Crystal record: Sr2Ca4TeSe5 (C2)

Sr2Ca4TeSe5 was built from SrCa2Te3 (Immm) by replacing 83.3% of the Te by Se in an ordered pattern.

We optimised the atoms and lattice with plane-wave r2SCAN in our DFT code, keeping the symmetry. We then ran G0W0@PBE (VASP) on the result. For comparison we relaxed it with PBEsol (our DFT code).

Computing times, on virtual CPUs of a shared AMD EPYC server
Method | k-points | One run
r2SCAN (our DFT code) | 4×4×3 | 2.8 min on 1 CPU
PBEsol (our DFT code) | 4×4×3 | 94 s on 1 CPU
r2SCAN+D3(BJ) (VASP) | 4×4×3 | not given
MS0 (VASP) | 4×4×3 | not given
HSE06 (our DFT code) | 2×2×2 | 80 s on 1 CPU
DD-r2SCANH (our DFT code) | 2×2×2 | 2 min on 1 CPU
G0W0@PBE (VASP) | 2×2×2 | not given
evGW0@r2SCAN (VASP) | 2×2×2 | not given
One run is the wall time to compute the 12-atom cell from scratch, at fixed geometry with those k-points, plus any analysis of its bands, orbitals and charges, which differs between methods. One run of DD-r2SCANH (our DFT code) leaves out the run for its permittivity.

The G0W0@PBE gap is rough, as its basis and k-mesh aren't fully converged. Spin-orbit coupling is left out of the properties listed below, though the crystal holds Te.

Method | Band gap (eV) | Formation energy (eV/atom) | Volume per atom (Å³) | Mean static permittivity
r2SCAN | 2.38 | −2.253 | 28.77 | 11.6
G0W0@PBE | 3.31 | n/a | n/a | n/a
PBEsol | 1.76 | −1.974 | 27.74 | 12.5

In r2SCAN the gap is indirect; the valence edge is mainly Se p and Te p; the conduction edge is mainly Ca d and Sr d. The self-consistent evGW0@r2SCAN in the program VASP gives a band gap of 3.62 eV.

At 0 K, r2SCAN finds no imaginary vibration at the zone centre. Its r2SCAN energy of mixing from SrCa2Te3 and SrCa2Se3 in the Immm structure is +14 meV/atom.

The crystal is monoclinic (C2). Its primitive cell in POSCAR format:
Sr2Ca4TeSe5
1.0
-2.1657 -3.0684 -6.4993
2.1657 3.0684 -6.4993
4.327 -6.1337 0
Ca Sr Se Te
4 2 5 1
Direct
0.1752 0.1576 0.5055
0.6576 0.6752 0.9945
0.3477 0.3304 0.9943
0.8304 0.8477 0.5057
0.0009 0.9879 0.9959
0.4879 0.5009 0.5041
0.7512 0.2512 0.75
0.2505 0.7505 0.25
0.0742 0.5742 0.75
0.5764 0.0764 0.25
0.4238 0.9238 0.75
0.9243 0.4243 0.25